Relaxed structures: Ba4IrCuZn2

Films of Ba4IrCuZn2 with (11-20) faces were cut to different thicknesses. Each has the bulk's composition, and bare surfaces. The in-plane lattice was held at the bulk's, and all atoms relaxed.

Ba4IrCuZn2 (P-6m2), relaxed in PBEsol:
{"group": "P-6m2", "cell": {"a": 4.436, "c": 16.455}, "sites": [["Ba", "2g", 0, 0, 0.3741], ["Ba", "2h", "1/3", "2/3", 0.1224], ["Cu", "1f", "2/3", "1/3", 0.5], ["Ir", "1e", "2/3", "1/3", 0], ["Zn", "1a", 0, 0, 0], ["Zn", "1d", "1/3", "2/3", 0.5]]}

The (11-20) surface of Ba4IrCuZn2 (P-6m2), 4.4 Å film, relaxed in r2SCAN:
16
Lattice="17.1892 0 0 0 7.7656 0 0 0 15.2149" pbc="T T F"
Zn 0 4.255 6.059
Zn 8.595 1.573 6.401
Ba 6.484 4.394 6.378
Ba 10.706 4.394 6.378
Ba 1.995 0.377 6.514
Ba 15.194 0.377 6.514
Cu 8.595 6.907 6.868
Ir 0 2.314 7.607
Ir 0 6.197 7.608
Cu 8.595 3.024 8.347
Ba 1.995 4.26 8.701
Ba 15.194 4.26 8.701
Ba 6.484 0.512 8.837
Ba 10.706 0.512 8.837
Zn 8.595 5.455 8.813
Zn 0 0.372 9.156

The (11-20) surface of Ba4IrCuZn2 (P-6m2), 4.4 Å film, relaxed in PBEsol:
16
Lattice="16.4547 0 0 0 7.6829 0 0 0 15.2149" pbc="T T F"
Zn 0 4.176 6.052
Zn 8.227 1.596 6.386
Ba 6.176 4.379 6.422
Ba 10.279 4.379 6.422
Ba 1.972 0.344 6.528
Ba 14.483 0.344 6.528
Cu 8.227 6.854 6.85
Ir 0 2.258 7.61
Ir 0 6.099 7.605
Cu 8.227 3.013 8.364
Ba 1.972 4.185 8.687
Ba 14.483 4.185 8.687
Ba 6.176 0.537 8.793
Ba 10.279 0.537 8.793
Zn 8.227 5.438 8.829
Zn 0 0.335 9.163

The (11-20) surface of Ba4IrCuZn2 (P-6m2), 6.6 Å film, relaxed in r2SCAN:
24
Lattice="17.1892 0 0 0 7.7656 0 0 0 17.4298" pbc="T T F"
Ba 1.98 0.55 6.36
Ba 15.209 0.55 6.36
Ba 6.482 4.456 6.395
Ba 10.707 4.456 6.395
Zn 8.595 1.739 6.636
Zn 0 3.512 6.573
Ir 0 6.052 6.683
Cu 8.595 7.058 6.781
Ba 6.309 0.495 8.715
Ba 10.88 0.495 8.715
Ir 0 2.173 8.715
Cu 8.595 3.166 8.715
Ba 2.111 4.7 8.715
Ba 15.079 4.7 8.715
Zn 8.595 5.581 8.715
Zn 0 7.369 8.715
Cu 8.595 7.058 10.649
Ir 0 6.052 10.747
Zn 8.595 1.739 10.794
Zn 0 3.512 10.857
Ba 6.482 4.456 11.035
Ba 10.707 4.456 11.035
Ba 1.98 0.55 11.069
Ba 15.209 0.55 11.069

The (11-20) surface of Ba4IrCuZn2 (P-6m2), 6.6 Å film, relaxed in PBEsol:
24
Lattice="16.4547 0 0 0 7.6829 0 0 0 17.4298" pbc="T T F"
Ba 1.939 0.557 6.401
Ba 14.516 0.557 6.401
Ba 6.162 4.407 6.442
Ba 10.293 4.407 6.442
Zn 0 3.456 6.541
Zn 8.227 1.725 6.617
Ir 0 5.979 6.689
Cu 8.227 6.967 6.762
Ba 6.035 0.49 8.715
Ba 10.419 0.49 8.715
Ir 0 2.156 8.715
Cu 8.227 3.124 8.715
Ba 2.033 4.656 8.715
Ba 14.422 4.656 8.715
Zn 8.227 5.53 8.715
Zn 0 7.301 8.715
Ir 0 5.979 10.741
Cu 8.227 6.967 10.667
Zn 8.227 1.725 10.813
Zn 0 3.456 10.889
Ba 1.939 0.557 11.029
Ba 14.516 0.557 11.029
Ba 6.162 4.407 10.987
Ba 10.293 4.407 10.987

The (11-20) surface of Ba4IrCuZn2 (P-6m2), 8.9 Å film, relaxed in r2SCAN:
32
Lattice="17.1892 0 0 0 7.7656 0 0 0 19.6446" pbc="T T F"
Zn 0 3.964 6.444
Ba 6.52 4.095 6.353
Ba 10.669 4.095 6.353
Ba 1.97 0.959 6.45
Ba 15.219 0.959 6.45
Zn 8.595 1.354 6.525
Cu 8.595 6.664 6.735
Ir 0 6.438 6.873
Ir 0 2.41 8.435
Cu 8.595 2.75 8.595
Ba 2.117 5.045 8.62
Ba 15.072 5.045 8.62
Ba 6.384 0.137 8.697
Ba 10.805 0.137 8.697
Zn 8.595 5.253 8.725
Zn 0 7.642 9.008
Zn 0 3.759 10.636
Zn 8.595 1.37 10.919
Ba 6.384 4.02 10.948
Ba 10.805 4.02 10.948
Ba 2.117 1.162 11.025
Ba 15.072 1.162 11.025
Cu 8.595 6.633 11.05
Ir 0 6.293 11.21
Ir 0 2.555 12.772
Cu 8.595 2.782 12.909
Zn 8.595 5.236 13.12
Zn 0 0.081 13.201
Ba 1.97 4.842 13.195
Ba 15.219 4.842 13.195
Ba 6.52 0.212 13.292
Ba 10.669 0.212 13.292

The (11-20) surface of Ba4IrCuZn2 (P-6m2), 8.9 Å film, relaxed in PBEsol:
32
Lattice="16.4547 0 0 0 7.6829 0 0 0 19.6446" pbc="T T F"
Zn 0 3.936 6.41
Ba 6.202 4.023 6.442
Ba 10.253 4.023 6.442
Ba 1.943 0.986 6.497
Ba 14.512 0.986 6.497
Zn 8.227 1.311 6.544
Cu 8.227 6.551 6.759
Ir 0 6.399 6.865
Ir 0 2.429 8.437
Cu 8.227 2.688 8.628
Ba 2.043 5.014 8.618
Ba 14.411 5.014 8.618
Ba 6.081 0.105 8.71
Ba 10.374 0.105 8.71
Zn 8.227 5.179 8.764
Zn 0 7.592 9.001
Zn 0 3.75 10.643
Zn 8.227 1.337 10.88
Ba 6.081 3.946 10.934
Ba 10.374 3.946 10.934
Ba 2.043 1.173 11.026
Ba 14.411 1.173 11.026
Cu 8.227 6.529 11.017
Ir 0 6.27 11.207
Ir 0 2.558 12.78
Cu 8.227 2.71 12.886
Ba 1.943 4.828 13.147
Ba 14.512 4.828 13.147
Zn 8.227 5.153 13.101
Zn 0 0.095 13.235
Ba 6.202 0.181 13.203
Ba 10.253 0.181 13.203

The (11-20) surface of Ba4IrCuZn2 (P-6m2), 11.1 Å film, relaxed in r2SCAN:
40
Lattice="17.1892 0 0 0 7.7656 0 0 0 21.8595" pbc="T T F"
Ba 6.502 4.011 6.346
Ba 10.688 4.011 6.346
Ba 1.96 1.031 6.443
Ba 15.23 1.031 6.443
Zn 8.595 1.28 6.494
Zn 0 3.996 6.493
Cu 8.595 6.577 6.695
Ir 0 6.491 6.829
Ir 0 2.568 8.603
Cu 8.595 2.693 8.6
Ba 6.428 0.071 8.691
Ba 10.762 0.071 8.691
Ba 2.084 5.128 8.678
Ba 15.105 5.128 8.678
Zn 8.595 5.179 8.698
Zn 0 0.014 8.906
Ba 2.146 1.28 10.93
Ba 15.043 1.28 10.93
Zn 8.595 1.355 10.93
Zn 0 3.737 10.93
Ba 6.405 3.931 10.93
Ba 10.784 3.931 10.93
Ir 0 6.267 10.93
Cu 8.595 6.494 10.93
Zn 0 0.014 12.953
Ba 6.428 0.071 13.169
Ba 10.762 0.071 13.169
Ba 2.084 5.128 13.182
Ba 15.105 5.128 13.182
Zn 8.595 5.179 13.161
Ir 0 2.568 13.257
Cu 8.595 2.693 13.26
Ir 0 6.491 15.031
Cu 8.595 6.577 15.164
Ba 1.96 1.031 15.417
Ba 15.23 1.031 15.417
Zn 8.595 1.28 15.366
Zn 0 3.996 15.367
Ba 6.502 4.011 15.514
Ba 10.688 4.011 15.514

The (11-20) surface of Ba4IrCuZn2 (P-6m2), 11.1 Å film, relaxed in PBEsol:
40
Lattice="16.4547 0 0 0 7.6829 0 0 0 21.8595" pbc="T T F"
Ba 6.184 3.963 6.447
Ba 10.271 3.963 6.447
Ba 1.929 1.031 6.504
Ba 14.526 1.031 6.504
Zn 8.227 1.267 6.528
Zn 0 3.95 6.481
Cu 8.227 6.494 6.729
Ir 0 6.427 6.851
Ir 0 2.551 8.608
Cu 8.227 2.655 8.646
Ba 6.132 0.066 8.727
Ba 10.323 0.066 8.727
Ba 2.024 5.073 8.699
Zn 8.227 5.127 8.743
Ba 14.431 5.073 8.699
Zn 0 0.023 8.925
Ba 2.096 1.257 10.93
Ba 14.358 1.257 10.93
Zn 8.227 1.351 10.93
Zn 0 3.679 10.93
Ba 6.095 3.895 10.93
Ba 10.36 3.895 10.93
Ir 0 6.192 10.93
Cu 8.227 6.443 10.93
Zn 0 0.023 12.935
Ba 6.132 0.066 13.132
Ba 10.323 0.066 13.132
Zn 8.227 5.127 13.117
Cu 8.227 2.655 13.213
Ba 2.024 5.073 13.161
Ba 14.431 5.073 13.161
Ir 0 2.551 13.252
Ir 0 6.427 15.009
Cu 8.227 6.494 15.131
Zn 8.227 1.267 15.332
Ba 1.929 1.031 15.356
Ba 14.526 1.031 15.356
Zn 0 3.95 15.379
Ba 6.184 3.963 15.413
Ba 10.271 3.963 15.413
